Relaxed structures: WSiC2

Films of WSiC2 with (11-20) faces were cut to different thicknesses. Each has the bulk's composition, and bare surfaces. Indices refer to the conventional cell of the ordered crystal (P3m1). The in-plane lattice was held at the bulk's, and all atoms relaxed.

WSiC2 (P3m1), relaxed in PBE (GPAW):
{"group": "P3m1", "cell": {"a": 3.113, "c": 5.619}, "sites": [["C", "1b", "1/3", "2/3", 0.844], ["C", "1c", "2/3", "1/3", 0.3926], ["Si", "1b", "1/3", "2/3", 0.4967], ["W", "1c", "2/3", "1/3", 0.0167]]}

The (11-20) surface of WSiC2 (P3m1), 4.7 Å film, relaxed in PBE (GPAW):
12
Lattice="5.6191 0 0 0 5.3914 0 0 0 16.1116" pbc="T T F"
C 0.84 0.896 6.425
C 3.526 4.596 6.54
Si 2.648 0.797 6.688
W 5.454 4.598 6.781
W 5.598 1.684 8.056
C 3.486 1.849 8.056
C 0.997 3.414 8.056
Si 2.913 3.626 8.056
W 5.454 4.598 9.33
Si 2.648 0.797 9.423
C 3.526 4.596 9.571
C 0.84 0.896 9.686

The (11-20) surface of WSiC2 (P3m1), 6.2 Å film, relaxed in PBE (GPAW):
16
Lattice="5.6191 0 0 0 5.3914 0 0 0 17.6674" pbc="T T F"
C 0.848 0.948 6.364
C 3.532 4.633 6.566
Si 2.614 0.8 6.709
W 5.478 4.686 6.735
C 3.442 1.819 8.033
C 0.936 3.464 7.951
Si 2.875 3.614 7.999
W 5.56 1.603 8.111
W 5.56 4.298 9.556
C 3.442 4.514 9.634
C 0.936 0.768 9.717
Si 2.875 0.918 9.669
W 5.478 1.99 10.933
Si 2.614 3.496 10.958
C 3.532 1.937 11.102
C 0.848 3.644 11.304

The (11-20) surface of WSiC2 (P3m1), 7.8 Å film, relaxed in PBE (GPAW):
20
Lattice="5.6191 0 0 0 5.3914 0 0 0 19.2232" pbc="T T F"
C 0.812 0.93 6.403
C 3.529 4.611 6.591
Si 2.607 0.782 6.704
W 5.469 4.638 6.788
C 3.447 1.819 8.016
Si 2.86 3.601 8.035
W 5.559 1.713 8.053
C 0.932 3.481 8.058
C 0.947 0.901 9.612
Si 2.905 0.898 9.612
C 3.405 4.471 9.612
W 5.53 4.492 9.612
W 5.559 1.713 11.17
C 3.447 1.819 11.207
C 0.932 3.481 11.166
Si 2.86 3.601 11.188
W 5.469 4.638 12.436
Si 2.607 0.782 12.519
C 3.529 4.611 12.633
C 0.812 0.93 12.821

The (11-20) surface of WSiC2 (P3m1), 9.3 Å film, relaxed in PBE (GPAW):
24
Lattice="5.6191 0 0 0 5.3914 0 0 0 20.779" pbc="T T F"
C 0.833 0.965 6.386
C 3.526 4.607 6.592
Si 2.615 0.784 6.704
W 5.475 4.68 6.738
C 3.442 1.816 8.023
C 0.897 3.502 7.996
Si 2.848 3.599 8.028
W 5.557 1.69 8.072
Si 2.865 0.891 9.614
C 3.417 4.477 9.611
W 5.534 4.464 9.584
C 0.919 0.874 9.652
C 0.919 3.57 11.127
C 3.417 1.781 11.168
W 5.534 1.768 11.195
Si 2.865 3.586 11.165
W 5.557 4.386 12.707
C 0.897 0.806 12.783
Si 2.848 0.903 12.751
C 3.442 4.512 12.756
W 5.475 1.984 14.041
Si 2.615 3.48 14.075
C 3.526 1.911 14.187
C 0.833 3.661 14.393
